YNiIn (Pnma)

YNiIn was derived from YNiIn (P-62m) by relaxing it anew from a structure of space group Pnma.

Method
The geometry is from r2SCAN (VASP, 450 eV cutoff) under symmetry constraints. Values from PBEsol (VASP) and the machine-learned potential PET-OMat-S follow a separate relaxation.

Computing times, on virtual CPUs of a shared Intel Xeon server
Method | k-points | One run
r2SCAN (VASP) | 4×7×4 | not given
r2SCAN (GPAW) | 4×7×4 | 80 min on 8 CPUs
PBEsol (VASP) | 4×7×4 | not given
MS0 (VASP) | 4×7×4 | not given
PET-OMat-S | n/a | under 1 s on 1 CPU
One run is the wall time to compute the 12-atom cell from scratch, at fixed geometry with those k-points, plus any analysis of its bands, orbitals and charges, which differs between methods.

The properties listed below are for a state with no moment on Ni. The density of states is a broadened average over interpolated bands, and can be 20% or more from the value at the Fermi level itself.

Structure
The crystal is orthorhombic (Pnma). Its primitive cell in JSON:
{"lattice_angstrom": [[6.893, 0.0, 0.0], [0.0, 4.394, 0.0], [0.0, 0.0, 7.9883]], "species": ["Ni", "Ni", "Ni", "Ni", "Y", "Y", "Y", "Y", "In", "In", "In", "In"], "fractional": [[0.7598, 0.25, 0.3827], [0.2402, 0.75, 0.6173], [0.7402, 0.75, 0.8827], [0.2598, 0.25, 0.1173], [0.53, 0.25, 0.6801], [0.47, 0.75, 0.3199], [0.97, 0.75, 0.1801], [0.03, 0.25, 0.8199], [0.652, 0.25, 0.0635], [0.348, 0.75, 0.9365], [0.848, 0.75, 0.5635], [0.152, 0.25, 0.4365]]}

Stability
At 0 K, PET-OMat-S finds no imaginary vibration in a supercell of 48 atoms. In r2SCAN another structure, of space group P-62m, lies 19 meV/atom lower.

Properties
Method | Formation energy (eV/atom) | Volume per atom (Å³) | Bulk modulus (GPa) | Density of states within 0.4 eV of E_F (states/eV per atom)
r2SCAN | −0.549 | 20.16 | n/a | 0.60
PBEsol | −0.529 | 19.53 | n/a | 0.63
PET-OMat-S | −0.508 | 20.32 | 85 | n/a

It has no band gap in r2SCAN.